Relaxed structures: Pt2CoPdNi4Si4

Biaxial strain was applied to Pt2CoPdNi4Si4 in the (001) plane. Positive strain is tensile. Indices refer to the conventional cell of the ordered crystal (Amm2). On the tetragonal axes of the simpler crystal in which Co and Pd aren't told apart, (001) is of the type {001}. The atoms and the rest of the lattice relaxed, so that the only stress is the imposed one.

Pt2CoPdNi4Si4 (Amm2), relaxed in SOGGA11 (VASP):
{"group": "Amm2", "cell": {"a": 3.565, "b": 7.127, "c": 12.164}, "sites": [["Co", "2a", 0, 0, 0.178], ["Ni", "2b", 0.5, 0, 0.4959], ["Ni", "2b", 0.5, 0, 0.9938], ["Ni", "4d", 0, 0.2498, 0.9956], ["Pd", "2a", 0, 0, 0.6786], ["Pt", "4e", 0.5, 0.2468, 0.3124], ["Si", "2a", 0, 0, 0.364], ["Si", "2a", 0, 0, 0.8699], ["Si", "4e", 0.5, 0.2398, 0.1192]]}

Pt2CoPdNi4Si4 (Amm2), relaxed in HSE06 (our DFT code):
{"group": "Amm2", "cell": {"a": 3.456, "b": 6.969, "c": 12.039}, "sites": [["Co", "2a", 0, 0, 0.1785], ["Ni", "2b", 0.5, 0, 0.4975], ["Ni", "2b", 0.5, 0, 0.992], ["Ni", "4d", 0, 0.2494, 0.9957], ["Pd", "2a", 0, 0, 0.677], ["Pt", "4e", 0.5, 0.2453, 0.3116], ["Si", "2a", 0, 0, 0.3678], ["Si", "2a", 0, 0, 0.872], ["Si", "4e", 0.5, 0.2342, 0.1176]]}

Pt2CoPdNi4Si4 (Amm2), -1% biaxial strain in the (001) plane, relaxed in r2SCAN (our DFT code):
{"group": "Amm2", "cell": {"a": 3.452, "b": 6.92, "c": 12.129}, "sites": [["Co", "2a", 0, 0, 0.1767], ["Ni", "2b", 0.5, 0, 0.4975], ["Ni", "2b", 0.5, 0, 0.9929], ["Ni", "4d", 0, 0.2495, 0.9962], ["Pd", "2a", 0, 0, 0.6764], ["Pt", "4e", 0.5, 0.2456, 0.3117], ["Si", "2a", 0, 0, 0.3672], ["Si", "2a", 0, 0, 0.8714], ["Si", "4e", 0.5, 0.2357, 0.1185]]}

Pt2CoPdNi4Si4 (Amm2), -1% biaxial strain in the (001) plane, relaxed in PBEsol (our DFT code):
{"group": "Amm2", "cell": {"a": 3.44, "b": 6.888, "c": 12.129}, "sites": [["Co", "2a", 0, 0, 0.1765], ["Ni", "2b", 0.5, 0, 0.4975], ["Ni", "2b", 0.5, 0, 0.9928], ["Ni", "4d", 0, 0.2495, 0.9962], ["Pd", "2a", 0, 0, 0.6763], ["Pt", "4e", 0.5, 0.2461, 0.3118], ["Si", "2a", 0, 0, 0.3671], ["Si", "2a", 0, 0, 0.8709], ["Si", "4e", 0.5, 0.2358, 0.1188]]}

Pt2CoPdNi4Si4 (Amm2), -1% biaxial strain in the (001) plane, relaxed in SOGGA11 (VASP):
{"group": "Amm2", "cell": {"a": 3.529, "b": 7.056, "c": 12.262}, "sites": [["Co", "2a", 0, 0, 0.1785], ["Ni", "2b", 0.5, 0, 0.4963], ["Ni", "2b", 0.5, 0, 0.9935], ["Ni", "4d", 0, 0.2498, 0.9958], ["Pd", "2a", 0, 0, 0.6788], ["Pt", "4e", 0.5, 0.2468, 0.3117], ["Si", "2a", 0, 0, 0.3641], ["Si", "2a", 0, 0, 0.8694], ["Si", "4e", 0.5, 0.239, 0.1196]]}

Pt2CoPdNi4Si4 (Amm2), -1% biaxial strain in the (001) plane, relaxed in HSE06 (our DFT code):
{"group": "Amm2", "cell": {"a": 3.421, "b": 6.9, "c": 12.142}, "sites": [["Co", "2a", 0, 0, 0.1787], ["Ni", "2b", 0.5, 0, 0.498], ["Ni", "2b", 0.5, 0, 0.9916], ["Ni", "4d", 0, 0.2493, 0.9958], ["Pd", "2a", 0, 0, 0.6771], ["Pt", "4e", 0.5, 0.2451, 0.3111], ["Si", "2a", 0, 0, 0.3681], ["Si", "2a", 0, 0, 0.8714], ["Si", "4e", 0.5, 0.2332, 0.118]]}

Pt2CoPdNi4Si4 (Amm2), -0.5% biaxial strain in the (001) plane, relaxed in r2SCAN (our DFT code):
{"group": "Amm2", "cell": {"a": 3.47, "b": 6.955, "c": 12.075}, "sites": [["Co", "2a", 0, 0, 0.1764], ["Ni", "2b", 0.5, 0, 0.4973], ["Ni", "2b", 0.5, 0, 0.9931], ["Ni", "4d", 0, 0.2495, 0.9961], ["Pd", "2a", 0, 0, 0.6763], ["Pt", "4e", 0.5, 0.2457, 0.3121], ["Si", "2a", 0, 0, 0.367], ["Si", "2a", 0, 0, 0.8716], ["Si", "4e", 0.5, 0.2362, 0.1183]]}

Pt2CoPdNi4Si4 (Amm2), -0.5% biaxial strain in the (001) plane, relaxed in PBEsol (our DFT code):
{"group": "Amm2", "cell": {"a": 3.458, "b": 6.922, "c": 12.074}, "sites": [["Co", "2a", 0, 0, 0.1763], ["Ni", "2b", 0.5, 0, 0.4973], ["Ni", "2b", 0.5, 0, 0.9931], ["Ni", "4d", 0, 0.2496, 0.9961], ["Pd", "2a", 0, 0, 0.6761], ["Pt", "4e", 0.5, 0.2464, 0.3122], ["Si", "2a", 0, 0, 0.3669], ["Si", "2a", 0, 0, 0.8712], ["Si", "4e", 0.5, 0.2364, 0.1186]]}

Pt2CoPdNi4Si4 (Amm2), -0.5% biaxial strain in the (001) plane, relaxed in SOGGA11 (VASP):
{"group": "Amm2", "cell": {"a": 3.547, "b": 7.092, "c": 12.213}, "sites": [["Co", "2a", 0, 0, 0.1783], ["Ni", "2b", 0.5, 0, 0.4961], ["Ni", "2b", 0.5, 0, 0.9937], ["Ni", "4d", 0, 0.2498, 0.9957], ["Pd", "2a", 0, 0, 0.6787], ["Pt", "4e", 0.5, 0.2468, 0.3121], ["Si", "2a", 0, 0, 0.364], ["Si", "2a", 0, 0, 0.8697], ["Si", "4e", 0.5, 0.2394, 0.1194]]}

Pt2CoPdNi4Si4 (Amm2), -0.5% biaxial strain in the (001) plane, relaxed in HSE06 (our DFT code):
{"group": "Amm2", "cell": {"a": 3.439, "b": 6.935, "c": 12.09}, "sites": [["Co", "2a", 0, 0, 0.1786], ["Ni", "2b", 0.5, 0, 0.4977], ["Ni", "2b", 0.5, 0, 0.9918], ["Ni", "4d", 0, 0.2494, 0.9958], ["Pd", "2a", 0, 0, 0.677], ["Pt", "4e", 0.5, 0.2452, 0.3114], ["Si", "2a", 0, 0, 0.368], ["Si", "2a", 0, 0, 0.8717], ["Si", "4e", 0.5, 0.2337, 0.1178]]}

Pt2CoPdNi4Si4 (Amm2), +0.5% biaxial strain in the (001) plane, relaxed in r2SCAN (our DFT code):
{"group": "Amm2", "cell": {"a": 3.505, "b": 7.025, "c": 11.971}, "sites": [["Co", "2a", 0, 0, 0.1759], ["Ni", "2b", 0.5, 0, 0.497], ["Ni", "2b", 0.5, 0, 0.9935], ["Ni", "4d", 0, 0.2496, 0.996], ["Pd", "2a", 0, 0, 0.6761], ["Pt", "4e", 0.5, 0.2458, 0.3128], ["Si", "2a", 0, 0, 0.3668], ["Si", "2a", 0, 0, 0.8722], ["Si", "4e", 0.5, 0.2371, 0.1179]]}

Pt2CoPdNi4Si4 (Amm2), +0.5% biaxial strain in the (001) plane, relaxed in PBEsol (our DFT code):
{"group": "Amm2", "cell": {"a": 3.492, "b": 6.992, "c": 11.967}, "sites": [["Co", "2a", 0, 0, 0.1756], ["Ni", "2b", 0.5, 0, 0.4969], ["Ni", "2b", 0.5, 0, 0.9935], ["Ni", "4d", 0, 0.2497, 0.996], ["Pd", "2a", 0, 0, 0.6759], ["Pt", "4e", 0.5, 0.2466, 0.313], ["Si", "2a", 0, 0, 0.3666], ["Si", "2a", 0, 0, 0.8717], ["Si", "4e", 0.5, 0.2373, 0.1183]]}

Pt2CoPdNi4Si4 (Amm2), +0.5% biaxial strain in the (001) plane, relaxed in SOGGA11 (VASP):
{"group": "Amm2", "cell": {"a": 3.582, "b": 7.163, "c": 12.117}, "sites": [["Co", "2a", 0, 0, 0.1778], ["Ni", "2b", 0.5, 0, 0.4958], ["Ni", "2b", 0.5, 0, 0.994], ["Ni", "4d", 0, 0.2498, 0.9955], ["Pd", "2a", 0, 0, 0.6785], ["Pt", "4e", 0.5, 0.2468, 0.3127], ["Si", "2a", 0, 0, 0.364], ["Si", "2a", 0, 0, 0.8702], ["Si", "4e", 0.5, 0.2401, 0.119]]}

Pt2CoPdNi4Si4 (Amm2), +0.5% biaxial strain in the (001) plane, relaxed in HSE06 (our DFT code):
{"group": "Amm2", "cell": {"a": 3.473, "b": 7.004, "c": 11.987}, "sites": [["Co", "2a", 0, 0, 0.1785], ["Ni", "2b", 0.5, 0, 0.4973], ["Ni", "2b", 0.5, 0, 0.9921], ["Ni", "4d", 0, 0.2494, 0.9957], ["Pd", "2a", 0, 0, 0.6769], ["Pt", "4e", 0.5, 0.2454, 0.3119], ["Si", "2a", 0, 0, 0.3677], ["Si", "2a", 0, 0, 0.8722], ["Si", "4e", 0.5, 0.2346, 0.1174]]}

Pt2CoPdNi4Si4 (Amm2), +1% biaxial strain in the (001) plane, relaxed in r2SCAN (our DFT code):
{"group": "Amm2", "cell": {"a": 3.522, "b": 7.06, "c": 11.92}, "sites": [["Co", "2a", 0, 0, 0.1756], ["Ni", "2b", 0.5, 0, 0.4968], ["Ni", "2b", 0.5, 0, 0.9937], ["Ni", "4d", 0, 0.2496, 0.996], ["Pd", "2a", 0, 0, 0.676], ["Pt", "4e", 0.5, 0.2459, 0.3131], ["Si", "2a", 0, 0, 0.3667], ["Si", "2a", 0, 0, 0.8724], ["Si", "4e", 0.5, 0.2375, 0.1177]]}

Pt2CoPdNi4Si4 (Amm2), +1% biaxial strain in the (001) plane, relaxed in PBEsol (our DFT code):
{"group": "Amm2", "cell": {"a": 3.51, "b": 7.027, "c": 11.915}, "sites": [["Co", "2a", 0, 0, 0.1753], ["Ni", "2b", 0.5, 0, 0.4967], ["Ni", "2b", 0.5, 0, 0.9937], ["Ni", "4d", 0, 0.2497, 0.996], ["Pd", "2a", 0, 0, 0.6757], ["Pt", "4e", 0.5, 0.2467, 0.3134], ["Si", "2a", 0, 0, 0.3665], ["Si", "2a", 0, 0, 0.872], ["Si", "4e", 0.5, 0.2377, 0.1181]]}

Pt2CoPdNi4Si4 (Amm2), +1% biaxial strain in the (001) plane, relaxed in SOGGA11 (VASP):
{"group": "Amm2", "cell": {"a": 3.6, "b": 7.198, "c": 12.07}, "sites": [["Co", "2a", 0, 0, 0.1775], ["Ni", "2b", 0.5, 0, 0.4957], ["Ni", "2b", 0.5, 0, 0.9942], ["Ni", "4d", 0, 0.2498, 0.9953], ["Pd", "2a", 0, 0, 0.6785], ["Pt", "4e", 0.5, 0.2469, 0.3131], ["Si", "2a", 0, 0, 0.3639], ["Si", "2a", 0, 0, 0.8704], ["Si", "4e", 0.5, 0.2405, 0.1188]]}

Pt2CoPdNi4Si4 (Amm2), +1% biaxial strain in the (001) plane, relaxed in HSE06 (our DFT code):
{"group": "Amm2", "cell": {"a": 3.491, "b": 7.039, "c": 11.936}, "sites": [["Co", "2a", 0, 0, 0.1783], ["Ni", "2b", 0.5, 0, 0.4972], ["Ni", "2b", 0.5, 0, 0.9923], ["Ni", "4d", 0, 0.2495, 0.9956], ["Pd", "2a", 0, 0, 0.6769], ["Pt", "4e", 0.5, 0.2454, 0.3122], ["Si", "2a", 0, 0, 0.3677], ["Si", "2a", 0, 0, 0.8725], ["Si", "4e", 0.5, 0.235, 0.1171]]}

Pt2CoPdNi4Si4 (Amm2), +1% biaxial strain in the (001) plane, other dimensions held, relaxed in r2SCAN (our DFT code):
{"group": "Amm2", "cell": {"a": 3.522, "b": 7.06, "c": 12.022}, "sites": [["Co", "2a", 0, 0, 0.176], ["Ni", "2b", 0.5, 0, 0.4969], ["Ni", "2b", 0.5, 0, 0.9935], ["Ni", "4d", 0, 0.2496, 0.996], ["Pd", "2a", 0, 0, 0.6763], ["Pt", "4e", 0.5, 0.2456, 0.3127], ["Si", "2a", 0, 0, 0.3668], ["Si", "2a", 0, 0, 0.8723], ["Si", "4e", 0.5, 0.2372, 0.1178]]}

Pt2CoPdNi4Si4 (Amm2), +1% biaxial strain in the (001) plane, other dimensions held, relaxed in PBEsol (our DFT code):
{"group": "Amm2", "cell": {"a": 3.51, "b": 7.027, "c": 12.021}, "sites": [["Co", "2a", 0, 0, 0.1757], ["Ni", "2b", 0.5, 0, 0.4968], ["Ni", "2b", 0.5, 0, 0.9935], ["Ni", "4d", 0, 0.2497, 0.996], ["Pd", "2a", 0, 0, 0.676], ["Pt", "4e", 0.5, 0.2465, 0.3129], ["Si", "2a", 0, 0, 0.3666], ["Si", "2a", 0, 0, 0.8718], ["Si", "4e", 0.5, 0.2375, 0.1182]]}

Pt2CoPdNi4Si4 (Amm2), +1% biaxial strain in the (001) plane, other dimensions held, relaxed in SOGGA11 (VASP):
{"group": "Amm2", "cell": {"a": 3.6, "b": 7.198, "c": 12.165}, "sites": [["Co", "2a", 0, 0, 0.178], ["Ni", "2b", 0.5, 0, 0.4957], ["Ni", "2b", 0.5, 0, 0.994], ["Ni", "4d", 0, 0.2498, 0.9955], ["Pd", "2a", 0, 0, 0.6788], ["Pt", "4e", 0.5, 0.2466, 0.3126], ["Si", "2a", 0, 0, 0.3639], ["Si", "2a", 0, 0, 0.8702], ["Si", "4e", 0.5, 0.2402, 0.119]]}

Pt2CoPdNi4Si4 (Amm2), +1% biaxial strain in the (001) plane, other dimensions held, relaxed in HSE06 (our DFT code):
{"group": "Amm2", "cell": {"a": 3.491, "b": 7.039, "c": 12.036}, "sites": [["Co", "2a", 0, 0, 0.1787], ["Ni", "2b", 0.5, 0, 0.4973], ["Ni", "2b", 0.5, 0, 0.9921], ["Ni", "4d", 0, 0.2494, 0.9956], ["Pd", "2a", 0, 0, 0.6771], ["Pt", "4e", 0.5, 0.2452, 0.3118], ["Si", "2a", 0, 0, 0.3678], ["Si", "2a", 0, 0, 0.8723], ["Si", "4e", 0.5, 0.2347, 0.1173]]}
